Relaxed structures: VNbCN

In VNbCN, every N atom was replaced by B, O or P. Each began in the structure of VNbCN, and the atoms and the lattice relaxed within its symmetry.

VNbCN (R3m), relaxed in r2SCAN (VASP):
{"group": "R3m", "cell": {"a": 3.065, "c": 14.954}, "sites": [["C", "3a", 0, 0, 0.5072], ["N", "3a", 0, 0, 0.997], ["Nb", "3a", 0, 0, 0.7544], ["V", "3a", 0, 0, 0.2414]]}

VNbCB (R3m), relaxed in r2SCAN (VASP):
{"group": "R3m", "cell": {"a": 3.114, "c": 15.214}, "sites": [["B", "3a", 0, 0, 0.0063], ["C", "3a", 0, 0, 0.494], ["Nb", "3a", 0, 0, 0.2475], ["V", "3a", 0, 0, 0.7522]]}

VNbCB (R3m), relaxed in LDA (SIESTA):
{"group": "R3m", "cell": {"a": 3.068, "c": 14.999}, "sites": [["B", "3a", 0, 0, 0.0063], ["C", "3a", 0, 0, 0.494], ["Nb", "3a", 0, 0, 0.2471], ["V", "3a", 0, 0, 0.7525]]}

VNbCO (R3m), relaxed in r2SCAN (VASP):
{"group": "R3m", "cell": {"a": 3.079, "c": 15.395}, "sites": [["C", "3a", 0, 0, 0.5083], ["Nb", "3a", 0, 0, 0.759], ["O", "3a", 0, 0, 0.9998], ["V", "3a", 0, 0, 0.2329]]}

VNbCO (R3m), relaxed in LDA (SIESTA):
{"group": "R3m", "cell": {"a": 3.03, "c": 15.158}, "sites": [["C", "3a", 0, 0, 0.4922], ["Nb", "3a", 0, 0, 0.2421], ["O", "3a", 0, 0, 0.9992], ["V", "3a", 0, 0, 0.7665]]}

VNbCP (R3m), relaxed in r2SCAN (VASP):
{"group": "R3m", "cell": {"a": 3.201, "c": 17.153}, "sites": [["C", "3a", 0, 0, 0.5061], ["Nb", "3a", 0, 0, 0.7691], ["P", "3a", 0, 0, 0.9947], ["V", "3a", 0, 0, 0.2301]]}

VNbCP (R3m), relaxed in LDA (SIESTA):
{"group": "R3m", "cell": {"a": 3.136, "c": 17.091}, "sites": [["C", "3a", 0, 0, 0.5062], ["Nb", "3a", 0, 0, 0.769], ["P", "3a", 0, 0, 0.9947], ["V", "3a", 0, 0, 0.2301]]}

VNbCB (R3m), held on the lattice of VNbCN, relaxed in PBE (VASP):
{"group": "R3m", "cell": {"a": 3.059, "c": 14.907}, "sites": [["B", "3a", 0, 0, 0.0063], ["C", "3a", 0, 0, 0.4941], ["Nb", "3a", 0, 0, 0.2474], ["V", "3a", 0, 0, 0.7523]]}

VNbCB (R3m), held on the lattice of VNbCN, relaxed in r2SCAN (VASP):
{"group": "R3m", "cell": {"a": 3.065, "c": 14.955}, "sites": [["B", "3a", 0, 0, 0.9934], ["C", "3a", 0, 0, 0.5065], ["Nb", "3a", 0, 0, 0.7522], ["V", "3a", 0, 0, 0.2479]]}

VNbCB (R3m), held on the lattice of VNbCN, relaxed in LDA (SIESTA):
{"group": "R3m", "cell": {"a": 3.021, "c": 14.698}, "sites": [["B", "3a", 0, 0, 0.0068], ["C", "3a", 0, 0, 0.4935], ["Nb", "3a", 0, 0, 0.2475], ["V", "3a", 0, 0, 0.7523]]}
